Relaxed structures: Cd3MgZn2S4Se2

One point defect at a time was put into Cd3MgZn2S4Se2: Zn vacancy (next to 4 S); Zn-on-Se antisite (next to 1 Mg and 3 Zn). The perfect cell has 36 atoms. Its lattice was held, and the atoms relaxed.

A neutral Zn vacancy (next to 4 S) in Cd3MgZn2S4Se2 (P3m1), 36-atom cell, spin-polarized, relaxed in PBE:
{"group": "P31m", "cell": {"a": 7.128, "c": 20.261}, "sites": [["Cd", "1a", 0, 0, 0.9962], ["Cd", "2b", "1/3", "2/3", 0.9941], ["Cd", "3c", 0, 0.6633, 0.5058], ["Cd", "3c", 0, 0.6814, 0.8224], ["Mg", "3c", 0, 0.6662, 0.1728], ["S", "1a", 0, 0, 0.4614], ["S", "1a", 0, 0, 0.7708], ["S", "2b", "1/3", "2/3", 0.4572], ["S", "2b", "1/3", "2/3", 0.7832], ["S", "3c", 0, 0.6172, 0.6288], ["S", "3c", 0, 0.6683, 0.95], ["Se", "1a", 0, 0, 0.1278], ["Se", "2b", "1/3", "2/3", 0.1267], ["Se", "3c", 0, 0.6681, 0.3018], ["Zn", "1a", 0, 0, 0.345], ["Zn", "2b", "1/3", "2/3", 0.342], ["Zn", "2b", "1/3", "2/3", 0.6673]]}

A neutral Zn-on-Se antisite (next to 1 Mg and 3 Zn) in Cd3MgZn2S4Se2 (P3m1), 36-atom cell, spin-polarized, relaxed in PBE:
{"group": "P31m", "cell": {"a": 7.128, "c": 20.261}, "sites": [["Cd", "1a", 0, 0, 0.5051], ["Cd", "1a", 0, 0, 0.8236], ["Cd", "2b", "1/3", "2/3", 0.5039], ["Cd", "2b", "1/3", "2/3", 0.8235], ["Cd", "3c", 0, 0.3338, 0.9943], ["Mg", "1a", 0, 0, 0.1634], ["Mg", "2b", "1/3", "2/3", 0.175], ["S", "1a", 0, 0, 0.6309], ["S", "1a", 0, 0, 0.9507], ["S", "2b", "1/3", "2/3", 0.6304], ["S", "2b", "1/3", "2/3", 0.9504], ["S", "3c", 0, 0.3327, 0.4582], ["S", "3c", 0, 0.3333, 0.7796], ["Se", "2b", "1/3", "2/3", 0.3018], ["Se", "3c", 0, 0.337, 0.1275], ["Zn", "1a", 0, 0, 0.3137], ["Zn", "3c", 0, 0.3338, 0.663], ["Zn", "3c", 0, 0.3437, 0.3416]]}
